Magnetic moments of K3CoGe2O7 (C2/c)

The starting structure is that of Cs3AlGe2O7 (C2/c), with Al replaced by Co, and Cs replaced by K.

VASP relaxed the atoms and the lattice in PBE+U, with PBE PAW potentials (O, K_sv, Co, Ge_d), a 520 eV cutoff, Gaussian smearing of 0.05 eV, U = 3.32 eV on Co d and 4×4×4 k-points along the computed cell's own vectors. r2SCAN was run once at that geometry, with no U, from the same starting spins. The spins are collinear and spin–orbit coupling is left out, so no moment has an orbital part. An atom's moment is the part within a sphere round it, so the atoms' moments needn't add up to the cell's. In a test, such moments on V to Ni lay typically 0.2 to 0.4 μB from measured ordered moments. In a test, a search of spin orders like the one below ended with antiparallel spins for three in four known antiferromagnets, and with parallel ones for seven in eight ferromagnets.

Computing times, on virtual CPUs of a shared Intel Xeon server
Method | k-points | Work | Runs | Total CPU time
PBE+U (VASP) | 4×4×4 | 1 cell of 26 atoms, relaxed | 14 | 21 h
r2SCAN (VASP) | 4×4×4 | 1 cell of 26 atoms, fixed geometry | 1 | 3.9 h
A total includes any relaxation, mostly from another method's geometry, and further runs for band edges, spin states, other properties or references, whose cells and meshes can differ.

A machine-learned potential finds that the relaxed structure, once disturbed, distorts and gains about 7 meV per atom or more. The PBE+U formation energy is against the pure elements, each relaxed by the same method but with no U on Co. It includes the fitted corrections of Wang et al. (2021) that the Materials Project uses: −0.687 eV for each O and −1.638 eV for each Co. In a test on known compounds, such values lay typically 0.05 eV per atom from measured enthalpies, and over 0.18 in one case of ten. It doesn't show whether the crystal is stable against other compounds.

Net spin moment of the 26-atom cell: PBE+U gives 8.00 μB, r2SCAN gives 8.00 μB
Formation energy: PBE+U gives −1.971 eV/atom
Volume: PBE+U gives 17.70 Å³ per atom

In PBE+U the state given has parallel spins, and a gap at the computed k-points. Its spins started with sizes of 0.6 μB on Co. The crystal was first relaxed from a start with parallel spins, and one other pattern of signs was then tried at that geometry. The first state is the one given. The other had antiparallel spins that cancel, and lay within 1 meV per atom of Co of it, above or below. So small a difference leaves the true order open. The relaxation kept the symmetry of the atoms and their starting spins. Any distortions of under 0.02 Å were then averaged out.

The crystal is monoclinic (C2/c). Its 26-atom cell in JSON:
{"lattice_angstrom": [[4.6178, -8.1793, -0.0999], [4.6178, 8.1793, -0.0999], [-4.4961, 0.0, 6.1889]], "species": ["O", "O", "O", "O", "O", "O", "O", "O", "O", "O", "O", "O", "O", "O", "K", "K", "K", "K", "K", "K", "Co", "Co", "Ge", "Ge", "Ge", "Ge"], "fractional": [[0.3243, 0.3084, 0.7337], [0.3084, 0.3243, 0.2337], [0.4889, 0.7556, 0.4922], [0.6916, 0.6757, 0.7663], [0.0268, 0.7437, 0.4729], [0.5111, 0.2444, 0.5078], [0.7437, 0.0268, 0.9729], [0.7556, 0.4889, 0.9922], [0.6465, 0.3535, 0.25], [0.6757, 0.6916, 0.2663], [0.2563, 0.9732, 0.0271], [0.3535, 0.6465, 0.75], [0.9732, 0.2563, 0.5271], [0.2444, 0.5111, 0.0078], [0.4166, 0.0264, 0.7499], [0.0018, 0.9982, 0.75], [0.0264, 0.4166, 0.2499], [0.9982, 0.0018, 0.25], [0.9736, 0.5834, 0.7501], [0.5834, 0.9736, 0.2501], [0.5636, 0.4364, 0.75], [0.4364, 0.5636, 0.25], [0.2166, 0.4208, 0.7471], [0.5792, 0.7834, 0.7529], [0.4208, 0.2166, 0.2471], [0.7834, 0.5792, 0.2529]]}

Spin moments in μB, in the same order of atoms:
PBE+U: 0.16 0.16 0.18 0.16 0.02 0.18 0.02 0.18 0.01 0.16 0.02 0.01 0.02 0.18 0.00 0.00 0.00 0.00 0.00 0.00 3.02 3.02 0.02 0.02 0.02 0.02
r2SCAN: 0.18 0.18 0.20 0.18 0.02 0.20 0.02 0.20 0.01 0.18 0.02 0.01 0.02 0.20 0.00 0.00 0.00 0.00 0.00 0.00 2.97 2.97 0.01 0.01 0.01 0.01